Relaxed structures: Cu2NI

Films of Cu2NI with (100) faces were cut to different thicknesses. Each has the bulk's composition, and bare surfaces. Indices refer to the conventional cell of the ordered crystal (C2). On the tetragonal axes of the simpler crystal in which N and I aren't told apart, (100) is of the type {112}. The in-plane lattice was held at the bulk's, and all atoms relaxed.

The (100) surface of Cu2NI (C2), 4.7 Å film, relaxed in PBEsol (VASP):
8
Lattice="5.0644 0 0 0 6.5236 0 0 0 17.3705" pbc="T T F"
I 3.546 3.187 6.313
Cu 4.048 1.205 7.589
N 4.386 6.124 8.232
Cu 3.214 4.803 8.287
N 1.854 4.049 9.139
Cu 0.681 5.371 9.083
Cu 1.516 2.445 9.782
I 1.013 0.463 11.058

The (100) surface of Cu2NI (C2), 7.0 Å film, relaxed in PBEsol (VASP):
12
Lattice="5.0644 0 0 0 6.5236 0 0 0 19.7109" pbc="T T F"
I 3.082 3.121 6.666
Cu 4.128 1.138 7.58
N 4.706 6.003 7.843
Cu 3.466 4.892 8.504
Cu 0.956 5.41 8.892
I 0.492 1.346 9.855
N 2.283 4.608 9.855
Cu 0.956 3.806 10.819
Cu 3.466 4.323 11.206
N 4.706 3.213 11.868
Cu 4.128 1.555 12.131
I 3.082 6.095 13.045

The (100) surface of Cu2NI (C2), 9.4 Å film, relaxed in PBEsol (VASP):
16
Lattice="5.0644 0 0 0 6.5236 0 0 0 22.0514" pbc="T T F"
I 3.441 3.451 6.558
Cu 4.167 1.416 7.728
N 4.538 6.209 7.966
Cu 3.332 5.042 8.577
Cu 0.786 5.582 9.005
I 1.084 1.661 9.457
N 2.092 4.617 9.84
Cu 0.818 3.825 10.895
Cu 3.35 4.434 11.156
N 4.624 3.641 12.211
I 3.616 0.073 12.594
Cu 3.318 2.677 13.046
Cu 0.8 3.216 13.474
N 2.006 2.049 14.085
Cu 1.635 0.318 14.324
I 0.908 4.807 15.493
